Relaxed structures: W2Mo2S7Te

Biaxial strain was applied to W2Mo2S7Te in the (0001) plane. Positive strain is tensile. Indices refer to the conventional cell of the ordered crystal (P3m1). The atoms and the rest of the lattice relaxed, so that the only stress is the imposed one.

W2Mo2S7Te (P3m1), relaxed in PBE+D3(BJ) (VASP):
{"group": "P3m1", "cell": {"a": 3.19, "c": 24.634}, "sites": [["Mo", "1c", "2/3", "1/3", 0.3733], ["Mo", "1c", "2/3", "1/3", 0.8861], ["S", "1b", "1/3", "2/3", 0.3103], ["S", "1b", "1/3", "2/3", 0.4362], ["S", "1b", "1/3", "2/3", 0.9478], ["S", "1c", "2/3", "1/3", 0.0655], ["S", "1c", "2/3", "1/3", 0.1923], ["S", "1c", "2/3", "1/3", 0.5543], ["S", "1c", "2/3", "1/3", 0.6812], ["Te", "1b", "1/3", "2/3", 0.8061], ["W", "1b", "1/3", "2/3", 0.129], ["W", "1b", "1/3", "2/3", 0.6178]]}

W2Mo2S7Te (P3m1), +0.75% biaxial strain in the (0001) plane, relaxed in PBE+D3(BJ) (VASP):
{"group": "P3m1", "cell": {"a": 3.214, "c": 24.574}, "sites": [["Mo", "1c", "2/3", "1/3", 0.3733], ["Mo", "1c", "2/3", "1/3", 0.8861], ["S", "1b", "1/3", "2/3", 0.3104], ["S", "1b", "1/3", "2/3", 0.4361], ["S", "1b", "1/3", "2/3", 0.9476], ["S", "1c", "2/3", "1/3", 0.0657], ["S", "1c", "2/3", "1/3", 0.1921], ["S", "1c", "2/3", "1/3", 0.5545], ["S", "1c", "2/3", "1/3", 0.6811], ["Te", "1b", "1/3", "2/3", 0.8063], ["W", "1b", "1/3", "2/3", 0.129], ["W", "1b", "1/3", "2/3", 0.6178]]}

W2Mo2S7Te (P3m1), +1.5% biaxial strain in the (0001) plane, relaxed in PBE+D3(BJ) (VASP):
{"group": "P3m1", "cell": {"a": 3.238, "c": 24.513}, "sites": [["Mo", "1c", "2/3", "1/3", 0.3733], ["Mo", "1c", "2/3", "1/3", 0.8861], ["S", "1b", "1/3", "2/3", 0.3106], ["S", "1b", "1/3", "2/3", 0.4359], ["S", "1b", "1/3", "2/3", 0.9474], ["S", "1c", "2/3", "1/3", 0.0658], ["S", "1c", "2/3", "1/3", 0.1919], ["S", "1c", "2/3", "1/3", 0.5547], ["S", "1c", "2/3", "1/3", 0.6809], ["Te", "1b", "1/3", "2/3", 0.8066], ["W", "1b", "1/3", "2/3", 0.1289], ["W", "1b", "1/3", "2/3", 0.6178]]}

W2Mo2S7Te (P3m1), +2.25% biaxial strain in the (0001) plane, relaxed in PBE+D3(BJ) (VASP):
{"group": "P3m1", "cell": {"a": 3.262, "c": 24.453}, "sites": [["Mo", "1c", "2/3", "1/3", 0.3733], ["Mo", "1c", "2/3", "1/3", 0.8861], ["S", "1b", "1/3", "2/3", 0.3107], ["S", "1b", "1/3", "2/3", 0.4358], ["S", "1b", "1/3", "2/3", 0.9472], ["S", "1c", "2/3", "1/3", 0.0659], ["S", "1c", "2/3", "1/3", 0.1917], ["S", "1c", "2/3", "1/3", 0.5549], ["S", "1c", "2/3", "1/3", 0.6808], ["Te", "1b", "1/3", "2/3", 0.8068], ["W", "1b", "1/3", "2/3", 0.1289], ["W", "1b", "1/3", "2/3", 0.6178]]}

W2Mo2S7Te (P3m1), +2.25% biaxial strain in the (0001) plane, other dimensions held, relaxed in PBE+D3(BJ) (VASP):
{"group": "P3m1", "cell": {"a": 3.262, "c": 24.635}, "sites": [["Mo", "1c", "2/3", "1/3", 0.3733], ["Mo", "1c", "2/3", "1/3", 0.886], ["S", "1b", "1/3", "2/3", 0.3112], ["S", "1b", "1/3", "2/3", 0.4354], ["S", "1b", "1/3", "2/3", 0.9467], ["S", "1c", "2/3", "1/3", 0.0663], ["S", "1c", "2/3", "1/3", 0.1912], ["S", "1c", "2/3", "1/3", 0.5555], ["S", "1c", "2/3", "1/3", 0.6804], ["Te", "1b", "1/3", "2/3", 0.8072], ["W", "1b", "1/3", "2/3", 0.1288], ["W", "1b", "1/3", "2/3", 0.618]]}
